Relaxed structures: AuIn2

Films of AuIn2 with (110) faces were cut to different thicknesses. Each has the bulk's composition, and bare surfaces. The in-plane lattice was held at the bulk's, and all atoms relaxed.

The (110) surface of AuIn2 (Fm-3m), 4.6 Å film, relaxed in r2SCAN (VASP):
6
Lattice="4.6473 0 0 0 6.5723 0 0 0 15.3104" pbc="T T F"
In 0 1.625 6.393
In 0 4.947 6.393
Au 2.324 3.286 6.583
Au 0 0 8.727
In 2.324 1.661 8.917
In 2.324 4.911 8.917

The (110) surface of AuIn2 (Fm-3m), 6.9 Å film, relaxed in r2SCAN (VASP):
9
Lattice="4.6473 0 0 0 6.5723 0 0 0 17.6207" pbc="T T F"
In 0 1.617 6.351
In 0 4.955 6.351
Au 2.324 3.286 6.559
Au 0 0 8.81
In 2.324 1.62 8.81
In 2.324 4.952 8.81
Au 2.324 3.286 11.062
In 0 1.617 11.27
In 0 4.955 11.27

The (110) surface of AuIn2 (Fm-3m), 9.2 Å film, relaxed in r2SCAN (VASP):
12
Lattice="4.6473 0 0 0 6.5723 0 0 0 19.9311" pbc="T T F"
In 0 1.561 6.287
In 0 5.011 6.287
Au 2.324 3.286 6.512
In 2.324 1.624 8.759
In 2.324 4.948 8.759
Au 0 0 8.852
Au 2.324 3.286 11.079
In 0 1.662 11.172
In 0 4.91 11.172
Au 0 0 13.419
In 2.324 1.725 13.644
In 2.324 4.847 13.644

The (110) surface of AuIn2 (Fm-3m), 11.6 Å film, relaxed in r2SCAN (VASP):
15
Lattice="4.6473 0 0 0 6.5723 0 0 0 22.2415" pbc="T T F"
In 0 1.587 6.301
In 0 4.985 6.301
Au 2.324 3.286 6.541
Au 0 0 8.801
In 2.324 1.619 8.767
In 2.324 4.953 8.767
In 0 1.665 11.121
Au 2.324 3.286 11.121
In 0 4.908 11.121
Au 0 0 13.441
In 2.324 1.619 13.474
In 2.324 4.953 13.474
Au 2.324 3.286 15.7
In 0 1.587 15.941
In 0 4.985 15.941

The (110) surface of AuIn2 (Fm-3m), 11.6 Å film, relaxed in PBEsol (Quantum ESPRESSO):
15
Lattice="4.6119 0 0 0 6.5222 0 0 0 22.2415" pbc="T T F"
In 0 1.585 6.343
In 0 4.937 6.343
Au 2.306 3.261 6.548
Au 0 0 8.804
In 2.306 1.615 8.777
In 2.306 4.907 8.777
In 0 1.642 11.121
Au 2.306 3.261 11.121
In 0 4.88 11.121
Au 0 0 13.438
In 2.306 1.615 13.464
In 2.306 4.907 13.464
Au 2.306 3.261 15.694
In 0 1.585 15.899
In 0 4.937 15.899
